Relaxed structures: MnCo2

Films of MnCo2 with (0001) faces were cut to different thicknesses. Each has the bulk's composition, and bare surfaces. Indices refer to the conventional cell of the ordered crystal (P-3m1). On the cubic axes of the simpler crystal in which Mn and Co aren't told apart, (0001) is of the type {111}. The in-plane lattice was held at the bulk's, and all atoms relaxed.

The (0001) surface of MnCo2 (P-3m1), 5.9 Å film, relaxed in PBEsol (Quantum ESPRESSO) (doubtful):
3
Lattice="2.4141 0 0 -1.207 2.0906 0 0 0 16.9081" pbc="T T F"
Co 0 1.394 6.547
Mn 0 0 8.454
Co 1.207 0.697 10.361

The (0001) surface of MnCo2 (P-3m1), 11.9 Å film, relaxed in PBEsol (Quantum ESPRESSO) (doubtful):
6
Lattice="2.4141 0 0 -1.207 2.0906 0 0 0 22.8415" pbc="T T F"
Co 0 1.394 6.544
Mn 0 0 8.444
Co 1.207 0.697 10.407
Co 0 1.394 12.435
Mn 0 0 14.397
Co 1.207 0.697 16.298

The (0001) surface of MnCo2 (P-3m1), 17.8 Å film, relaxed in PBEsol (Quantum ESPRESSO) (doubtful):
9
Lattice="2.4141 0 0 -1.207 2.0906 0 0 0 28.7749" pbc="T T F"
Co 0 1.394 6.541
Mn 0 0 8.442
Co 1.207 0.697 10.404
Co 0 1.394 12.431
Mn 0 0 14.387
Co 1.207 0.697 16.344
Co 0 1.394 18.371
Mn 0 0 20.333
Co 1.207 0.697 22.234
